Orthorhombic MnCr2As2O10 from first principles

The starting structure is that of CdV2P2O10 (Fdd2), with Cd replaced by Mn, V replaced by Cr, and P replaced by As.

VASP relaxed the atoms and the lattice in PBE+U, with PBE PAW potentials (O, Cr_pv, Mn_pv, As), a 520 eV cutoff, Gaussian smearing of 0.05 eV, U = 3.7 eV on Cr d, U = 3.9 eV on Mn d and 4×4×4 k-points along the computed cell's own vectors. r2SCAN was run once at that geometry, with no U, from the same starting spins. Its potential for Cr has the 3p shell in the core. The spins are collinear and spin–orbit coupling is left out, so no moment has an orbital part. An atom's moment is the part within a sphere round it, so the atoms' moments needn't add up to the cell's. In a test, such moments on V to Ni lay typically 0.2 to 0.4 μB from measured ordered moments. In a test, a search of spin orders like the one below ended with antiparallel spins for three in four known antiferromagnets, and with parallel ones for seven in eight ferromagnets.

Computing times, on virtual CPUs of a shared Intel Xeon server
Method | k-points | Work | Runs | Total CPU time
PBE+U (VASP) | 4×4×4 | 1 cell of 30 atoms, relaxed | 6 | 8.2 h
r2SCAN (VASP) | 4×4×4 | 1 cell of 30 atoms, fixed geometry | 1 | 1.9 h
A total includes any relaxation, mostly from another method's geometry, and further runs for band edges, spin states, other properties or references, whose cells and meshes can differ.

In a metal, r2SCAN tends to overstate moments. The PBE+U formation energy is against the pure elements, each relaxed by the same method but with no U on Cr or Mn. It includes the fitted corrections of Wang et al. (2021) that the Materials Project uses: −0.687 eV for each O, −1.999 eV for each Cr and −1.668 eV for each Mn. In a test on known compounds, such values lay typically 0.05 eV per atom from measured enthalpies, and over 0.18 in one case of ten. It doesn't show whether the crystal is stable against other compounds.

The crystal is orthorhombic (Fddd). Its 30-atom cell in JSON:
{"lattice_angstrom": [[0.0, 8.467, 3.6686], [5.734, 0.0, 3.6686], [5.734, 8.467, 0.0]], "species": ["O", "O", "O", "O", "O", "O", "O", "O", "O", "O", "O", "O", "O", "O", "O", "O", "O", "O", "O", "O", "Cr", "Cr", "Cr", "Cr", "Mn", "Mn", "As", "As", "As", "As"], "fractional": [[0.5767, 0.3624, 0.8813], [0.6597, 0.874, 0.3823], [0.1659, 0.8677, 0.376], [0.3344, 0.0227, 0.9667], [0.9531, 0.6626, 0.3479], [0.2833, 0.5738, 0.9156], [0.6574, 0.8291, 0.6709], [0.3687, 0.0705, 0.6733], [0.8291, 0.6574, 0.8426], [0.0227, 0.3344, 0.6762], [0.5738, 0.2833, 0.2273], [0.5791, 0.4074, 0.5926], [0.3624, 0.5767, 0.1795], [0.0705, 0.3687, 0.8876], [0.2137, 0.9021, 0.5874], [0.4074, 0.5791, 0.4209], [0.874, 0.6597, 0.0841], [0.6626, 0.9531, 0.0363], [0.8677, 0.1659, 0.5903], [0.9021, 0.2137, 0.2969], [0.6182, 0.1182, 0.6318], [0.6182, 0.6182, 0.1318], [0.1182, 0.6182, 0.6318], [0.6182, 0.6182, 0.6318], [0.9932, 0.9932, 0.0068], [0.2432, 0.2432, 0.2568], [0.7819, 0.2045, 0.7955], [0.0319, 0.4545, 0.0455], [0.2045, 0.7819, 0.2181], [0.4545, 0.0319, 0.4681]]}

Spin moments in μB, in the same order of atoms:
PBE+U: −0.02 −0.02 −0.02 −0.01 −0.01 −0.01 −0.44 −0.02 −0.44 −0.01 −0.01 −0.44 −0.02 −0.02 −0.01 −0.44 −0.02 −0.01 −0.02 −0.01 2.52 2.52 2.52 2.52 4.68 4.68 0.02 0.02 0.02 0.02
r2SCAN: 0.00 0.00 0.00 0.01 0.01 0.01 −0.35 0.00 −0.35 0.01 0.01 −0.35 0.00 0.00 0.01 −0.35 0.00 0.01 0.00 0.01 2.35 2.35 2.35 2.35 4.62 4.62 0.02 0.02 0.02 0.02

Net spin moment of the 30-atom cell: PBE+U gives 18.00 μB, r2SCAN gives 18.00 μB
Formation energy: PBE+U gives −1.815 eV/atom
Volume: PBE+U gives 11.87 Å³ per atom

In PBE+U the state given has antiparallel spins that don't cancel, and no gap or one of under 0.1 eV. Its spins started with sizes of 4 μB on Cr and 5 μB on Mn. The crystal was first relaxed from a start with parallel spins, and two other patterns of signs were then tried at that geometry. The first state is the one given. The nearest other had antiparallel spins that don't cancel, with a net moment of 8.00 μB for this cell, and lay 3 meV per atom of Cr or Mn above it. So small a difference leaves the true order open. The relaxation kept the symmetry of the atoms and their starting spins. Any distortions of under 0.02 Å were then averaged out. The crystal started in the space group Fdd2 and ended in Fddd.